Relaxed structures from a DFT study of interstitial Mo in MgF2 (P42/mnm)

They can include metastable forms and reference structures, such as a clean host or a free molecule. Learned potentials proposed many of the starting structures, and made any amorphous part.

A periodic cell (F52Mg26Mo, charge +4, atomic moments summing to 1.9 μB), relaxed in r2SCAN:
79
Lattice="9.2388 0 -3.0447 0 4.6194 -9.1341 4.6194 9.2388 0" pbc="T T T"
F 10.495 13.119 -10.802
F 10.257 8.552 -10.69
Mg 11.54 11.286 -10.697
Mg 6.973 7.224 -10.618
F 8.255 9.959 -10.626
F 8.017 5.392 -10.513
Mg 9.419 4.667 -9.188
F 10.623 6.175 -9.239
F 3.331 7.79 -9.162
F 12.493 12.416 -9.193
Mo 2.324 4.641 -9.137
Mg 6.546 4.605 -9.086
F 1.317 6.342 -9.126
F 5.943 6.359 -9.141
F 8.018 7.795 -9.095
Mg 9.327 9.226 -9.091
Mg 4.637 9.257 -9.136
F 5.944 10.723 -9.109
F 10.579 10.73 -9.117
F 7.957 12.171 -9.144
F 8.085 5.396 -7.824
F 1.206 3.848 -7.733
F 3.435 5.44 -7.745
F 5.686 3.768 -7.623
Mg 6.986 7.125 -7.561
F 10.337 8.422 -7.585
F 5.694 8.545 -7.585
F 3.64 9.95 -7.567
F 12.922 10.075 -7.583
Mg 2.377 7.274 -7.537
F 8.366 9.968 -7.548
Mg 6.988 11.224 -7.524
Mg 11.551 11.402 -7.549
F 3.272 3.147 -6.187
F 7.908 3.193 -6.173
Mg 9.154 4.696 -6.16
F 5.938 6.136 -6.186
F 10.507 6.136 -6.163
Mg 4.656 4.6 -6.133
F 3.401 7.774 -6.025
F 8.007 7.756 -6.019
Mg 4.685 9.234 -6.017
Mg 9.36 9.196 -6.022
F 5.918 10.745 -6.027
F 10.605 10.699 -6.008
F 3.626 5.448 -4.651
Mg 2.328 2.327 -4.568
Mg 6.963 2.489 -4.633
F 0.978 3.828 -4.595
F 5.591 3.816 -4.599
F 10.147 3.924 -4.634
F 8.176 5.471 -4.598
Mg 11.528 6.768 -4.621
Mg 6.891 6.944 -4.589
F 12.826 10.124 -4.557
Mg 2.384 6.949 -4.548
F 5.647 8.445 -4.485
F 8.296 10.062 -4.543
F 10.428 8.495 -4.357
F 3.357 3.146 -3.109
F 7.932 3.163 -3.065
Mg 4.59 4.658 -3.119
Mg 9.185 4.666 -3.091
F 5.874 6.117 -3.113
F 10.495 6.096 -3.088
Mg 11.966 9.286 -3.095
F 1.382 1.507 -2.952
F 6.019 1.475 -2.987
F 12.57 7.533 -3.04
F 3.336 7.757 -2.95
Mg 9.094 9.226 -2.994
Mg 4.618 9.293 -3.002
F 7.89 7.717 -2.942
Mg 2.286 2.666 -1.612
F 5.634 3.941 -1.569
F 3.581 5.347 -1.552
Mg 6.896 6.619 -1.601
F 3.451 0.805 -1.404
F 5.841 8.451 -1.392

A periodic cell (F52Mg26Mo, charge +2, atomic moments summing to 1.9 μB), relaxed in r2SCAN:
79
Lattice="9.2388 0 -3.0447 0 4.6194 -9.1341 4.6194 9.2388 0" pbc="T T T"
F 8.285 10.026 -10.664
Mg 11.544 11.463 -10.651
F 10.215 12.952 -10.728
F 8.266 5.526 -10.57
Mg 6.938 7.016 -10.648
F 10.196 8.453 -10.635
F 10.654 6.041 -9.195
F 12.461 12.461 -9.156
Mg 5.016 4.533 -9.132
Mo 2.309 4.625 -9.127
Mg 9.24 4.641 -9.084
F 6.029 6.111 -9.127
F 1.149 6.348 -9.132
F 3.242 7.808 -9.129
F 7.882 7.841 -9.126
Mg 4.621 9.24 -9.127
Mg 9.263 9.236 -9.103
F 6 10.671 -9.125
F 10.6 10.694 -9.1
F 8.093 12.13 -9.123
F 0.984 3.737 -7.677
F 3.635 5.503 -7.682
F 8.3 5.537 -7.616
Mg 6.965 6.986 -7.591
F 10.212 8.33 -7.614
F 5.572 8.383 -7.61
F 8.325 10.025 -7.562
F 3.692 10.09 -7.592
F 12.954 10.135 -7.614
Mg 11.593 11.523 -7.584
F 5.601 3.73 -7.53
Mg 2.319 7.146 -7.526
Mg 6.949 11.32 -7.532
F 3.21 3.199 -6.154
F 7.861 3.211 -6.078
Mg 9.19 4.664 -6.097
F 10.605 6.039 -6.107
F 5.961 6.068 -6.118
F 7.878 7.821 -6.058
Mg 4.642 9.223 -6.065
Mg 9.294 9.196 -6.068
F 10.623 10.649 -6.087
Mg 4.628 4.609 -6.049
F 3.29 7.82 -6.028
F 5.978 10.646 -6.035
Mg 2.312 2.311 -4.56
Mg 6.889 2.336 -4.58
F 0.921 3.727 -4.559
F 5.529 3.725 -4.552
F 10.157 3.834 -4.603
F 3.669 5.492 -4.583
F 8.271 5.53 -4.552
Mg 6.918 6.943 -4.583
Mg 11.517 6.874 -4.574
F 8.323 10.133 -4.561
F 12.881 10.129 -4.635
Mg 2.326 6.916 -4.538
F 10.184 8.324 -4.548
F 5.575 8.368 -4.538
F 3.265 3.213 -3.084
F 7.88 3.166 -3.065
Mg 4.601 4.636 -3.056
Mg 9.219 4.622 -3.062
F 5.952 6.04 -3.094
Mg 9.242 9.218 -3.081
Mg 4.616 9.251 -3.072
Mg 8.847 0.088 -3.033
F 1.414 1.421 -2.967
F 6.02 1.399 -3.008
F 10.6 6.018 -3.038
F 12.453 7.749 -3.038
F 3.282 7.792 -3.002
F 7.828 7.817 -2.97
Mg 2.294 2.537 -1.587
Mg 6.924 6.712 -1.596
F 5.551 3.77 -1.528
F 3.671 5.476 -1.511
F 3.64 0.882 -1.443
F 5.607 8.356 -1.438

A periodic cell (F52Mg26Mo), relaxed in r2SCAN:
79
Lattice="9.2388 0 -3.0447 0 4.6194 -9.1341 4.6194 9.2388 0" pbc="T T T"
F 10.398 13.018 -10.802
Mg 6.901 6.986 -10.654
F 8.242 9.946 -10.728
Mg 11.6 11.498 -10.661
F 10.263 8.543 -10.588
F 8.095 5.459 -10.512
F 8.293 12.177 -9.575
Mg 4.926 4.504 -9.233
Mo 2.317 4.627 -9.134
Mg 9.209 4.694 -9.051
F 5.966 6.108 -9.112
F 7.868 7.829 -9.118
F 3.207 7.877 -9.124
Mg 4.633 9.244 -9.135
Mg 9.223 9.292 -9.124
F 6.055 10.616 -9.149
F 10.621 10.715 -9.121
F 12.49 12.439 -9.109
F 10.551 6.146 -9.049
F 0.958 6.305 -8.676
F 5.588 3.757 -7.581
Mg 6.93 6.956 -7.599
Mg 11.552 6.961 -7.576
F 5.547 8.354 -7.607
F 10.176 8.396 -7.607
F 3.731 10.128 -7.603
F 12.966 10.144 -7.603
F 8.312 10.171 -7.613
Mg 11.584 11.542 -7.597
Mg 6.932 11.577 -7.62
F 0.88 3.846 -7.494
F 8.278 5.518 -7.546
Mg 2.307 7.104 -7.508
F 3.554 5.603 -7.41
F 3.267 3.184 -6.058
F 7.88 3.194 -6.081
Mg 4.596 4.635 -6.077
Mg 9.263 4.603 -6.072
F 5.99 6.045 -6.102
F 10.631 6.031 -6.078
F 7.872 7.835 -6.103
Mg 4.665 9.26 -6.074
Mg 9.242 9.263 -6.111
F 6.012 10.682 -6.106
F 10.625 10.673 -6.1
F 3.257 7.897 -6.004
Mg 2.323 2.314 -4.571
Mg 6.92 2.326 -4.585
F 0.94 3.75 -4.555
F 5.538 3.724 -4.58
F 10.191 3.692 -4.568
F 8.328 5.47 -4.575
Mg 6.952 6.907 -4.606
Mg 11.574 6.909 -4.582
F 10.226 8.348 -4.636
F 5.595 8.353 -4.588
F 8.327 10.117 -4.584
F 12.915 10.112 -4.601
F 3.671 5.516 -4.548
F 1.382 1.443 -3.085
F 6.012 1.426 -3.073
F 7.88 3.151 -3.058
Mg 4.601 4.609 -3.064
Mg 9.281 4.573 -3.058
F 6.008 5.971 -3.134
F 10.636 6.036 -3.065
F 7.951 7.72 -3.13
F 12.533 7.76 -3.069
Mg 4.669 9.234 -3.06
Mg 9.296 9.172 -3.132
F 3.256 3.184 -3.037
F 3.274 7.822 -3.034
Mg 8.954 0.124 -2.947
F 5.706 8.264 -1.724
F 3.761 0.776 -1.646
Mg 6.957 6.764 -1.631
Mg 2.34 2.29 -1.524
F 5.534 3.739 -1.534
F 3.719 5.513 -1.531

A periodic cell (F52Mg26Mo, atomic moments summing to 1.7 μB), relaxed in r2SCAN:
79
Lattice="9.2388 0 -3.0447 0 4.6194 -9.1341 4.6194 9.2388 0" pbc="T T T"
Mg 6.932 6.984 -10.659
F 8.249 9.975 -10.726
Mg 11.569 11.504 -10.656
F 10.315 13.003 -10.727
F 8.185 5.484 -10.587
F 10.254 8.51 -10.59
F 8.203 12.131 -9.482
F 3.208 7.855 -9.166
Mg 4.923 4.549 -9.125
Mo 2.327 4.626 -9.129
Mg 9.232 4.669 -9.108
F 6.057 6.081 -9.126
F 10.639 6.069 -9.118
F 7.865 7.85 -9.125
Mg 4.632 9.243 -9.135
Mg 9.228 9.288 -9.127
F 6.056 10.63 -9.105
F 10.629 10.699 -9.11
F 12.483 12.454 -9.127
F 1.061 6.353 -8.79
F 0.88 3.787 -7.605
F 8.333 5.546 -7.603
Mg 11.527 6.945 -7.595
Mg 6.946 6.96 -7.592
F 5.543 8.348 -7.605
F 10.125 8.341 -7.619
F 3.724 10.134 -7.613
F 8.348 10.159 -7.586
F 13.003 10.183 -7.612
Mg 6.995 11.542 -7.597
Mg 11.598 11.538 -7.595
F 5.598 3.722 -7.538
Mg 2.378 7.112 -7.505
F 3.915 5.884 -7.372
F 3.248 3.24 -6.057
F 7.854 3.228 -6.08
Mg 9.238 4.625 -6.095
Mg 4.636 4.675 -6.055
F 6.126 5.987 -6.066
F 10.635 6.007 -6.091
F 7.867 7.86 -6.09
F 12.377 7.88 -6.115
Mg 9.265 9.241 -6.088
Mg 4.664 9.268 -6.081
F 10.648 10.64 -6.102
F 6.037 10.673 -6.105
F 3.2 7.976 -5.971
Mg 2.322 2.314 -4.569
Mg 6.905 2.329 -4.587
F 0.921 3.726 -4.572
F 5.5 3.683 -4.57
F 10.157 3.708 -4.597
F 8.379 5.526 -4.564
Mg 6.976 6.922 -4.587
Mg 11.556 6.907 -4.59
F 5.569 8.321 -4.604
F 10.169 8.32 -4.58
F 8.344 10.141 -4.565
F 12.905 10.146 -4.644
F 3.694 5.546 -4.533
F 6.064 5.89 -3.167
Mg 8.956 0.082 -3.055
F 1.398 1.388 -3.08
F 6.019 1.413 -3.055
F 7.873 3.168 -3.073
Mg 4.599 4.599 -3.056
Mg 9.276 4.577 -3.055
F 10.638 6.017 -3.056
F 7.864 7.797 -3.063
F 12.444 7.787 -3.056
Mg 4.629 9.192 -3.081
Mg 9.271 9.198 -3.074
F 3.227 3.194 -3.033
F 5.353 7.984 -1.764
Mg 6.887 6.752 -1.633
F 3.763 0.84 -1.534
Mg 2.27 2.325 -1.541
F 5.538 3.732 -1.524
F 3.721 5.519 -1.532

A periodic cell (F52Mg26Mo, charge -2), relaxed in r2SCAN:
79
Lattice="9.2388 0 -3.0447 0 4.6194 -9.1341 4.6194 9.2388 0" pbc="T T T"
Mg 13.765 13.852 -12.142
F 10.468 13.066 -10.9
F 8.238 5.531 -10.65
Mg 6.963 6.995 -10.675
F 8.297 10.033 -10.728
F 10.188 8.353 -10.616
Mg 11.826 11.612 -10.641
F 8.615 12.212 -9.483
Mg 9.358 4.644 -9.243
F 6.033 10.449 -9.157
F 10.757 10.634 -9.161
Mg 5.277 4.362 -9.09
Mo 2.483 4.611 -9.107
F 6.104 6.087 -9.145
F 3.2 7.81 -9.14
F 7.871 7.88 -9.123
Mg 4.607 9.149 -9.147
Mg 9.243 9.335 -9.135
F 10.509 6.213 -8.956
F 7.286 3.594 -8.909
F 12.957 10.161 -7.657
F 3.989 5.628 -7.617
F 8.346 5.567 -7.609
Mg 2.226 6.799 -7.594
Mg 6.97 6.947 -7.589
Mg 11.549 7.025 -7.582
F 5.541 8.268 -7.608
F 10.183 8.457 -7.582
F 3.638 9.94 -7.644
F 8.311 10.195 -7.618
Mg 6.573 11.757 -7.585
Mg 11.525 11.503 -7.542
F 5.498 3.591 -7.321
F 4.514 12.158 -7.119
F 7.897 3.193 -6.067
Mg 9.233 4.657 -6.136
F 10.618 6.074 -6.118
F 3.239 7.797 -6.084
F 7.845 7.851 -6.065
Mg 4.633 9.183 -6.117
Mg 9.177 9.31 -6.107
Mg 4.537 4.638 -6.043
F 6.066 6.012 -6.042
F 6.081 10.511 -6.035
F 10.653 10.619 -6.029
F 3.265 3.18 -5.909
F 10.25 3.877 -4.659
Mg 2.297 2.291 -4.562
Mg 6.946 2.345 -4.564
F 0.874 3.705 -4.588
F 8.349 5.525 -4.568
Mg 11.51 6.9 -4.588
F 5.523 8.313 -4.567
F 10.145 8.333 -4.637
F 12.881 10.106 -4.612
F 5.575 3.775 -4.529
F 3.708 5.597 -4.527
Mg 6.949 6.925 -4.521
F 8.318 10.127 -4.537
F 12.5 7.795 -3.223
F 1.348 1.486 -3.072
F 6.046 1.465 -3.087
F 7.894 3.23 -3.076
F 3.219 3.28 -3.093
Mg 9.332 4.604 -3.054
F 7.928 7.793 -3.059
Mg 9.296 9.231 -3.083
Mg 4.618 9.285 -3.074
Mg 4.633 4.656 -3.045
F 6.034 6.038 -2.998
F 10.677 6.043 -3.01
F 3.244 7.855 -3.035
F 3.803 1.026 -1.711
F 5.678 8.438 -1.728
Mg 2.342 2.388 -1.578
F 5.512 3.68 -1.562
F 3.677 5.485 -1.533
Mg 7.006 6.912 -1.411
F 1.057 1.784 -0.242

A periodic cell (F52Mg26Mo, charge -2, atomic moments summing to 1.8 μB), relaxed in r2SCAN:
79
Lattice="9.2388 0 -3.0447 0 4.6194 -9.1341 4.6194 9.2388 0" pbc="T T T"
F 10.447 13.026 -10.938
F 8.341 5.498 -10.724
Mg 7.002 6.945 -10.687
F 8.26 10.059 -10.75
Mg 11.837 11.593 -10.665
F 10.143 8.4 -10.621
F 8.647 12.136 -9.439
Mg 9.365 4.642 -9.253
F 1.284 6.335 -9.249
Mg 4.639 9.145 -9.165
F 6.049 10.442 -9.154
Mg 5.383 4.264 -9.125
F 6.134 6.035 -9.148
F 3.213 7.852 -9.149
F 7.851 7.881 -9.136
Mg 9.186 9.394 -9.142
F 10.768 10.627 -9.148
Mo 2.676 4.597 -9.033
F 10.519 6.205 -8.998
F 7.309 3.555 -8.942
F 3.676 9.963 -7.664
F 8.361 5.566 -7.632
Mg 6.962 6.936 -7.591
Mg 11.492 7.029 -7.583
F 5.54 8.271 -7.6
F 10.079 8.433 -7.609
F 8.276 10.222 -7.581
F 13.004 10.233 -7.65
Mg 6.616 11.652 -7.584
Mg 2.257 6.972 -7.532
Mg 11.529 11.505 -7.531
F 5.508 3.631 -7.306
F 3.9 5.952 -7.301
F 4.585 12.18 -7.163
F 7.875 3.21 -6.063
Mg 9.222 4.654 -6.136
F 10.62 6.043 -6.11
F 7.823 7.869 -6.071
F 12.309 7.964 -6.123
Mg 4.628 9.2 -6.111
Mg 9.176 9.298 -6.101
Mg 4.538 4.683 -6.022
F 6.133 5.969 -6.037
F 3.114 7.992 -5.995
F 6.087 10.504 -6.016
F 10.677 10.593 -6.032
F 3.211 3.229 -5.939
Mg 2.294 2.296 -4.555
Mg 6.965 2.324 -4.555
F 0.86 3.69 -4.589
F 10.191 3.816 -4.643
F 8.382 5.561 -4.58
Mg 11.524 6.924 -4.599
F 5.488 8.286 -4.589
F 10.103 8.319 -4.617
F 8.339 10.168 -4.552
F 12.987 10.154 -4.586
F 5.539 3.722 -4.54
F 3.714 5.638 -4.491
Mg 6.946 6.926 -4.533
F 12.483 7.813 -3.202
F 6.071 1.43 -3.086
F 7.903 3.226 -3.078
F 3.184 3.318 -3.104
Mg 9.296 4.641 -3.06
F 6.103 5.936 -3.063
F 7.862 7.848 -3.068
Mg 4.585 9.258 -3.09
Mg 9.266 9.252 -3.077
F 1.384 1.424 -3.047
Mg 4.649 4.644 -3.046
F 10.7 6.022 -3.03
F 5.273 8.029 -1.837
F 3.778 1.089 -1.731
Mg 2.345 2.425 -1.583
F 5.522 3.641 -1.567
F 3.703 5.5 -1.542
Mg 6.929 6.954 -1.451
Mg 4.703 9.085 -0.058

A periodic cell (F52Mg26Mo, charge +6), relaxed in r2SCAN:
79
Lattice="9.2388 0 -3.0447 0 4.6194 -9.1341 4.6194 9.2388 0" pbc="T T T"
F 10.233 8.462 -10.757
F 10.469 13.107 -10.815
Mg 11.552 11.272 -10.684
Mg 6.975 7.22 -10.645
F 8.345 10 -10.57
F 8.02 5.376 -10.505
F 10.68 6.127 -9.325
Mo 2.317 4.547 -9.152
F 1.338 6.098 -9.178
F 5.901 6.411 -9.165
F 3.34 7.666 -9.167
F 12.485 12.419 -9.201
Mg 6.546 4.638 -9.113
Mg 9.389 4.688 -9.097
F 8.014 7.787 -9.115
Mg 4.63 9.241 -9.134
Mg 9.393 9.153 -9.107
F 10.596 10.688 -9.131
F 5.955 10.826 -9.108
F 8.002 12.335 -9.097
F 3.375 5.353 -7.857
F 1.197 3.906 -7.828
F 8.049 5.409 -7.812
F 5.626 3.772 -7.691
Mg 6.983 7.139 -7.576
F 10.395 8.341 -7.624
F 5.828 8.741 -7.569
F 3.56 9.799 -7.58
F 8.482 9.932 -7.58
F 12.846 10.061 -7.588
Mg 11.507 11.418 -7.557
Mg 2.454 7.376 -7.456
Mg 6.919 10.854 -7.411
F 3.197 3.061 -6.301
F 7.873 3.201 -6.187
F 5.881 6.15 -6.24
Mg 4.692 4.501 -6.121
Mg 9.084 4.725 -6.131
F 10.503 6.112 -6.143
F 3.513 7.679 -5.962
F 8.009 7.741 -6.036
Mg 9.435 9.13 -6.047
Mg 4.639 9.242 -5.972
F 10.625 10.668 -5.998
F 5.758 10.822 -5.957
F 3.561 5.304 -4.707
Mg 2.321 2.304 -4.566
Mg 6.991 2.452 -4.63
F 5.625 3.785 -4.601
F 10.067 3.914 -4.618
Mg 11.542 6.724 -4.614
Mg 6.835 6.978 -4.634
F 8.265 9.987 -4.591
F 0.991 3.847 -4.532
F 8.117 5.505 -4.547
Mg 2.417 6.868 -4.522
F 5.668 8.528 -4.473
F 12.87 10.089 -4.511
F 10.448 8.45 -4.369
F 5.689 6.166 -3.255
Mg 4.568 4.604 -3.188
F 3.474 3.02 -3.141
F 7.935 3.177 -3.066
Mg 9.174 4.691 -3.086
F 10.516 6.08 -3.078
Mg 9.076 9.096 -3.078
Mg 11.937 9.247 -3.081
F 6.021 1.468 -2.982
F 12.608 7.49 -3.034
Mg 4.554 9.336 -3.043
F 1.428 1.502 -2.859
F 3.375 7.704 -2.926
F 7.771 7.66 -2.835
Mg 2.315 2.858 -1.688
Mg 6.758 6.246 -1.742
F 5.796 4.17 -1.577
F 3.5 5.167 -1.567
F 3.418 0.663 -1.317
F 5.841 8.463 -1.304

A periodic cell (F52Mg26Mo, charge -1, atomic moments summing to 0.9 μB), relaxed in r2SCAN:
79
Lattice="9.2388 0 -3.0447 0 4.6194 -9.1341 4.6194 9.2388 0" pbc="T T T"
Mg 9.141 4.639 -12.12
F 10.433 13.029 -10.901
Mg 6.955 6.996 -10.669
F 8.31 10.029 -10.73
Mg 11.826 11.599 -10.659
F 8.27 5.548 -10.621
F 10.18 8.359 -10.608
F 8.564 12.173 -9.414
F 6.037 10.538 -9.181
F 10.752 10.649 -9.158
Mg 5.302 4.307 -9.105
Mo 2.493 4.628 -9.147
Mg 9.215 4.633 -9.138
F 6.088 6.06 -9.132
F 3.221 7.811 -9.131
F 7.86 7.882 -9.123
Mg 4.623 9.183 -9.149
Mg 9.238 9.339 -9.128
F 10.571 6.086 -9.023
F 7.318 3.583 -8.916
F 3.871 5.546 -7.612
F 8.338 5.585 -7.584
Mg 2.237 6.882 -7.595
Mg 6.957 6.964 -7.594
Mg 11.54 6.989 -7.596
F 5.542 8.293 -7.617
F 10.165 8.416 -7.609
F 3.672 9.972 -7.629
F 8.291 10.196 -7.606
F 12.967 10.154 -7.643
Mg 6.596 11.679 -7.567
Mg 11.539 11.486 -7.53
F 5.496 3.581 -7.326
F 4.585 12.229 -7.145
F 7.886 3.199 -6.062
Mg 9.228 4.657 -6.109
F 6.037 6.019 -6.067
F 10.62 6.063 -6.121
F 3.233 7.794 -6.089
F 7.836 7.855 -6.07
Mg 4.634 9.173 -6.096
Mg 9.189 9.29 -6.112
F 3.148 3.255 -5.996
Mg 4.559 4.627 -6.025
F 6.072 10.504 -6.024
F 10.665 10.598 -6.032
Mg 2.292 2.303 -4.57
Mg 6.952 2.334 -4.56
F 0.84 3.693 -4.571
F 10.245 3.874 -4.644
F 8.34 5.529 -4.561
Mg 11.515 6.907 -4.593
F 10.143 8.328 -4.637
F 12.91 10.107 -4.596
F 8.341 10.17 -4.572
F 5.557 3.748 -4.531
F 3.721 5.597 -4.535
Mg 6.948 6.926 -4.544
F 5.527 8.304 -4.547
F 12.512 7.808 -3.214
F 6.075 1.444 -3.073
F 1.368 1.473 -3.061
F 7.901 3.223 -3.07
F 3.206 3.317 -3.127
Mg 9.329 4.609 -3.055
F 7.921 7.81 -3.07
Mg 4.635 9.269 -3.054
Mg 9.297 9.252 -3.104
Mg 4.637 4.665 -3.045
F 6.039 6.047 -3.01
F 10.693 6.034 -3.012
F 3.249 7.847 -3.043
F 3.789 1.075 -1.767
Mg 2.354 2.438 -1.603
F 5.521 3.699 -1.555
F 5.709 8.443 -1.63
F 3.685 5.494 -1.528
Mg 7.053 6.887 -1.484
F 1.104 1.774 -0.223

A periodic cell (F52Mg26Mo, charge -1, atomic moments summing to 2.6 μB), relaxed in r2SCAN:
79
Lattice="9.2388 0 -3.0447 0 4.6194 -9.1341 4.6194 9.2388 0" pbc="T T T"
Mg 9.204 4.743 -12.127
F 10.558 13.068 -10.995
F 8.219 9.9 -10.79
Mg 6.937 6.986 -10.672
Mg 11.875 11.609 -10.705
F 8.266 5.541 -10.61
F 10.2 8.484 -10.555
F 8.666 12.057 -9.757
Mg 5.357 4.195 -9.213
F 6.037 10.547 -9.192
Mg 9.185 4.641 -9.106
F 6.058 6.01 -9.132
F 10.528 6.104 -9.056
F 3.213 7.844 -9.117
F 7.841 7.869 -9.114
Mg 4.626 9.191 -9.149
Mg 9.205 9.398 -9.142
F 10.77 10.676 -9.148
F 7.377 3.545 -8.938
Mo 2.671 4.61 -8.93
F 8.316 5.578 -7.577
Mg 6.927 6.946 -7.607
Mg 2.175 7.01 -7.593
Mg 11.524 6.992 -7.607
F 5.53 8.293 -7.609
F 10.144 8.432 -7.624
F 3.725 10.018 -7.612
F 8.275 10.214 -7.601
F 12.985 10.15 -7.604
Mg 11.552 11.482 -7.525
Mg 6.644 11.581 -7.529
F 5.479 3.603 -7.382
F 3.67 5.65 -7.367
F 4.696 12.313 -7.194
F 7.876 3.204 -6.062
Mg 9.228 4.669 -6.111
F 6.019 6.003 -6.079
F 10.6 6.1 -6.132
F 7.826 7.844 -6.091
F 3.19 7.864 -6.055
Mg 4.628 9.168 -6.07
Mg 9.186 9.274 -6.116
F 3.155 3.221 -5.951
Mg 4.555 4.607 -6.008
F 6.056 10.494 -5.983
F 10.645 10.611 -6.042
F 10.295 3.928 -4.696
Mg 6.941 2.318 -4.565
F 0.842 3.698 -4.566
F 8.329 5.506 -4.565
Mg 6.941 6.899 -4.573
Mg 11.536 6.916 -4.594
F 10.162 8.335 -4.65
F 8.327 10.149 -4.58
F 12.921 10.087 -4.614
Mg 2.285 2.29 -4.522
F 5.544 3.738 -4.535
F 3.686 5.569 -4.518
F 5.534 8.291 -4.538
F 12.62 7.811 -3.251
F 10.147 2.036 -3.182
F 6.035 1.456 -3.084
F 7.847 3.214 -3.089
F 3.213 3.262 -3.078
Mg 9.342 4.546 -3.079
F 7.914 7.788 -3.132
Mg 9.286 9.234 -3.121
F 1.351 1.457 -3.023
Mg 4.611 4.635 -3.039
F 5.99 6.048 -3.041
F 10.708 6.042 -3.018
F 3.274 7.832 -3.048
Mg 4.673 9.224 -3.024
F 3.739 0.993 -1.763
Mg 7.059 6.808 -1.552
Mg 2.312 2.397 -1.535
F 5.513 3.694 -1.541
F 3.686 5.491 -1.528
F 5.874 8.466 -1.522

A periodic cell (F52Mg26Mo, charge -1, atomic moments summing to 4.2 μB), relaxed in r2SCAN:
79
Lattice="9.2388 0 -3.0447 0 4.6194 -9.1341 4.6194 9.2388 0" pbc="T T T"
F 10.555 13.06 -11.009
F 8.21 10.004 -10.761
F 8.349 5.497 -10.694
Mg 7.004 6.969 -10.688
Mg 11.849 11.568 -10.732
F 10.132 8.439 -10.616
F 8.731 12.103 -9.67
Mg 5.532 4.192 -9.204
F 6.138 6.007 -9.152
Mg 4.63 9.166 -9.171
Mg 9.188 9.395 -9.15
F 6.035 10.536 -9.162
F 10.768 10.662 -9.157
Mg 9.212 4.639 -9.137
F 10.535 6.102 -9.068
F 3.198 7.829 -9.142
F 7.851 7.877 -9.124
F 7.415 3.511 -8.964
Mo 2.912 4.536 -8.739
F 12.984 10.2 -7.651
F 8.332 5.574 -7.602
Mg 2.211 7.035 -7.567
Mg 6.945 6.954 -7.592
Mg 11.48 6.989 -7.607
F 5.532 8.287 -7.615
F 10.076 8.421 -7.621
F 3.728 10.008 -7.639
F 8.257 10.237 -7.596
Mg 6.598 11.504 -7.503
Mg 11.545 11.476 -7.518
F 5.527 3.638 -7.363
F 3.875 5.966 -7.226
F 4.753 12.292 -7.195
F 7.864 3.206 -6.062
Mg 9.21 4.659 -6.105
F 10.592 6.064 -6.12
F 7.809 7.879 -6.077
F 12.375 7.893 -6.131
Mg 4.609 9.155 -6.089
Mg 9.177 9.284 -6.098
F 3.157 3.237 -5.963
Mg 4.58 4.665 -5.994
F 6.123 5.973 -6.048
F 3.072 7.99 -6.012
F 6.06 10.461 -5.958
F 10.641 10.607 -6.044
Mg 6.94 2.316 -4.553
F 0.839 3.696 -4.567
F 10.215 3.865 -4.648
F 8.352 5.56 -4.567
Mg 11.527 6.93 -4.607
F 5.471 8.258 -4.576
F 10.123 8.335 -4.619
F 12.904 10.114 -4.612
F 8.332 10.181 -4.56
Mg 2.281 2.303 -4.527
F 5.533 3.723 -4.536
F 3.688 5.595 -4.495
Mg 6.936 6.929 -4.545
F 12.584 7.78 -3.226
F 6.024 1.47 -3.06
F 7.889 3.219 -3.092
F 3.198 3.278 -3.08
Mg 9.285 4.634 -3.073
F 6.043 5.992 -3.055
F 7.868 7.852 -3.09
Mg 4.574 9.247 -3.091
Mg 9.258 9.269 -3.083
F 1.343 1.433 -3.047
Mg 4.63 4.636 -3.036
F 10.7 6.033 -3.03
F 5.457 8.235 -1.752
F 3.69 1.008 -1.687
Mg 2.289 2.402 -1.576
F 5.534 3.672 -1.544
F 3.69 5.492 -1.536
Mg 6.973 6.937 -1.519
F 1.09 1.787 -0.165
Mg 4.707 9.199 -0.071

A periodic cell (F52Mg26Mo, charge +1, atomic moments summing to 0.9 μB), relaxed in r2SCAN:
79
Lattice="9.2388 0 -3.0447 0 4.6194 -9.1341 4.6194 9.2388 0" pbc="T T T"
F 10.367 12.988 -10.811
F 8.252 9.963 -10.714
Mg 11.598 11.476 -10.669
Mg 6.905 7.01 -10.646
F 10.251 8.525 -10.6
F 8.136 5.497 -10.504
F 8.249 12.166 -9.461
Mg 4.995 4.47 -9.225
Mo 2.322 4.619 -9.144
Mg 9.22 4.67 -9.062
F 5.977 6.1 -9.115
F 10.59 6.103 -9.094
F 3.228 7.802 -9.127
F 7.871 7.841 -9.118
Mg 4.632 9.243 -9.136
Mg 9.237 9.28 -9.118
F 6.036 10.683 -9.145
F 10.615 10.719 -9.121
F 12.486 12.441 -9.13
F 1.012 6.322 -8.805
F 5.581 3.739 -7.566
F 0.888 3.836 -7.599
F 8.286 5.521 -7.571
F 3.57 5.565 -7.554
Mg 11.554 6.947 -7.573
Mg 6.944 6.964 -7.602
F 5.564 8.371 -7.616
F 10.191 8.378 -7.614
F 3.72 10.1 -7.604
F 8.32 10.137 -7.598
F 12.974 10.136 -7.604
Mg 6.938 11.485 -7.583
Mg 11.596 11.529 -7.594
Mg 2.295 7.116 -7.496
F 3.23 3.212 -6.105
F 7.874 3.203 -6.085
Mg 4.606 4.64 -6.078
Mg 9.239 4.625 -6.082
F 10.624 6.034 -6.086
F 5.975 6.061 -6.114
F 7.877 7.834 -6.095
Mg 4.664 9.239 -6.07
Mg 9.264 9.242 -6.099
F 5.997 10.677 -6.084
F 10.631 10.664 -6.096
F 3.279 7.856 -6.011
Mg 2.322 2.313 -4.569
Mg 6.908 2.339 -4.588
F 0.935 3.736 -4.557
F 5.53 3.731 -4.578
F 10.183 3.73 -4.583
F 3.664 5.506 -4.571
F 8.311 5.489 -4.567
Mg 6.948 6.921 -4.608
Mg 11.559 6.902 -4.579
F 10.217 8.346 -4.61
F 5.599 8.361 -4.566
F 8.331 10.133 -4.58
F 12.924 10.129 -4.616
F 6.019 1.424 -3.052
F 7.887 3.148 -3.06
F 3.267 3.19 -3.054
Mg 4.601 4.628 -3.067
Mg 9.265 4.587 -3.063
F 5.985 6.011 -3.125
F 10.633 6.026 -3.062
F 7.914 7.764 -3.088
F 12.526 7.767 -3.067
Mg 4.658 9.226 -3.059
Mg 9.283 9.197 -3.119
Mg 8.889 0.158 -2.957
F 1.413 1.417 -3.033
F 3.287 7.806 -3.022
Mg 2.326 2.381 -1.556
Mg 6.969 6.753 -1.641
F 5.689 8.298 -1.586
F 3.758 0.793 -1.538
F 5.544 3.766 -1.534
F 3.698 5.494 -1.521
